Crystal record: AsSbSeTe2 (P21/m)

AsSbSeTe2 was derived from BiSbSeTe2 (P21/m; itself made from Sb2SeTe2 by substitution) by replacing Bi by As.

GPAW relaxed the cell in PBE+D3(BJ), with GPAW's PBE PAW data sets, plane waves to 550 eV, Gaussian smearing of 0.02 eV, D3(BJ) dispersion. A copy was also relaxed with the machine-learned potential PET-OMAD-S+D3(BJ).

Computing times, on virtual CPUs of a shared server
Method | k-points | One run
PBE+D3(BJ) (GPAW) | 4×6×3 | 4.7 min on 2 CPUs
SCAN (VASP) | 4×6×3 | not given
r2SCAN0 (VASP) | 2×4×2 | not given
PET-OMAD-S+D3(BJ) | n/a | under 1 s on 1 CPU
One run is the wall time to compute the 10-atom cell from scratch, at fixed geometry with those k-points, plus any analysis of its bands, orbitals and charges, which differs between methods.

Property | PBE+D3(BJ) | PET-OMAD-S+D3(BJ)
Formation energy (eV/atom) | −0.121 | −0.117
Volume per atom (Å³) | 27.51 | 26.01
Bulk modulus (GPa) | n/a | 52
Highest TO phonon at Γ (cm⁻¹) | n/a | 191

It has no band gap in PBE+D3(BJ).

At 0 K, local-orbital LDA in the program CP2K finds no imaginary vibration at the zone centre.

data_AsSbSeTe2
_symmetry_space_group_name_H-M 'P21/m'
_symmetry_Int_Tables_number 11
_cell_length_a 7.04
_cell_length_b 4.056
_cell_length_c 9.916
_cell_angle_alpha 90
_cell_angle_beta 103.66
_cell_angle_gamma 90
loop_
_atom_site_label
_atom_site_fract_x
_atom_site_fract_y
_atom_site_fract_z
Se1 0.2332 0.75 0.5067
Sb1 0.3581 0.25 0.3288
Te1 0.9545 0.25 0.1479
Te2 0.4764 0.75 0.1472
As1 0.1466 0.25 0.6836

Sb has 3 Se at 2.95 and 3 Te at 2.96 to 2.98 Å.